Relaxed structures: Cu2CdSnS4

In Cu2CdSnS4, one Cd atom in 4 was replaced by Be, Er or Lu. All runs used one cell of 32 atoms, in which the atoms and the lattice relaxed.

Be substituting for Cd in Cu2CdSnS4 (I-42m), 1 in 4, relaxed in PBEsol:
{"group": "I-4m2", "cell": {"a": 7.701, "c": 21.582}, "sites": [["Be", "2a", 0, 0, 0], ["Cd", "2b", 0, 0, 0.5], ["Cd", "2c", 0, 0.5, 0.25], ["Cd", "2d", 0, 0.5, 0.75], ["Cu", "16j", 0.2397, 0.2443, 0.1216], ["S", "8i", 0, 0.226, 0.0604], ["S", "8i", 0, 0.2395, 0.819], ["S", "8i", 0, 0.2515, 0.3251], ["S", "8i", 0, 0.2559, 0.5718], ["Sn", "4e", 0, 0, 0.2551], ["Sn", "4f", 0, 0.5, 0.501]]}

Er substituting for Cd in Cu2CdSnS4 (I-42m), 1 in 4, spin-polarized, relaxed in PBEsol:
{"group": "I-4m2", "cell": {"a": 7.897, "c": 21.541}, "sites": [["Cd", "2b", 0, 0, 0.5], ["Cd", "2c", 0, 0.5, 0.25], ["Cd", "2d", 0, 0.5, 0.75], ["Cu", "16j", 0.2474, 0.2499, 0.6255], ["Er", "2a", 0, 0, 0], ["S", "8i", 0, 0.2429, 0.3201], ["S", "8i", 0, 0.2445, 0.8208], ["S", "8i", 0, 0.2546, 0.5711], ["S", "8i", 0, 0.2643, 0.0741], ["Sn", "4e", 0, 0, 0.2495], ["Sn", "4f", 0, 0.5, 0.5004]]}

Lu substituting for Cd in Cu2CdSnS4 (I-42m), 1 in 4, relaxed in PBEsol:
{"group": "I-4m2", "cell": {"a": 7.882, "c": 21.613}, "sites": [["Cd", "2b", 0, 0, 0.5], ["Cd", "2c", 0, 0.5, 0.25], ["Cd", "2d", 0, 0.5, 0.75], ["Cu", "16j", 0.2481, 0.2514, 0.8744], ["Lu", "2a", 0, 0, 0], ["S", "8i", 0, 0.243, 0.8195], ["S", "8i", 0, 0.246, 0.3213], ["S", "8i", 0, 0.2527, 0.0724], ["S", "8i", 0, 0.2529, 0.5722], ["Sn", "4e", 0, 0, 0.2515], ["Sn", "4f", 0, 0.5, 0.5012]]}
